CdPb3SSe3 (Amm2)

CdPb3SSe3 was derived from Ge4SSe3 (Cmmm; itself made from GeSe by substitution) by replacing Ge by Pb, then replacing 25% of the Pb by Cd in an ordered pattern.

Method
VASP relaxed the cell in PBEsol, with PBE PAW potentials (S, Se, Cd, Pb_d), a 450 eV cutoff, Gaussian smearing of 0.1 eV. That geometry also served for the hybrid HSE06 (VASP). A copy was also relaxed with the machine-learned potential PET-MAD-S 1.6.

Computing times, on virtual CPUs of a shared Intel Xeon server
Method | k-points | One run
PBEsol (VASP) | 5×5×9 | 2.5 min on 1 CPU
HSE06 (VASP) | 6×6×10 | 40 min on 16 CPUs
PET-MAD-S 1.6 | n/a | under 1 s on 1 CPU
One run is the wall time to compute the 8-atom cell from scratch, at fixed geometry with those k-points, plus any analysis of its bands, orbitals and charges, which differs between methods. HSE06 (VASP) takes its exact exchange from every second k-point along each axis.

Spin-orbit coupling is left out of the properties listed below, though the crystal holds Pb. The formation energy's elemental references include the S8 molecule.

Properties
Band gap (eV): PBEsol gives 0.04, HSE06 gives 0.58
Formation energy (eV/atom): PBEsol gives −0.501, PET-MAD-S 1.6 gives −0.660
Volume per atom (Å³): PBEsol gives 26.37, PET-MAD-S 1.6 gives 27.67
Bulk modulus (GPa): PBEsol gives 46, PET-MAD-S 1.6 gives 35
Shear modulus (GPa): PBEsol gives 22, PET-MAD-S 1.6 gives 16
Debye temperature from elasticity (K): PBEsol gives 185, PET-MAD-S 1.6 gives 161

Stability
At 0 K, PET-MAD-S 1.6 finds no imaginary vibration in a supercell of 16 atoms. Its PBEsol energy of mixing from Pb4SSe3 and Cd4SSe3 in the Cmmm structure is +22 meV/atom.

Structure
The crystal is orthorhombic (Amm2). Its primitive cell in POSCAR format:
CdPb3SSe3
1.0
4.2411 -5.8952 0
4.2411 5.8952 0
0 0 4.2191
S Cd Pb Se
1 1 3 3
Direct
0.5227 0.5227 0.5
0.7225 0.7225 0
0.7499 0.2583 0.5
0.241 0.241 0
0.2583 0.7499 0.5
0.5181 0.9941 0
0.9941 0.5181 0
0.9935 0.9935 0.5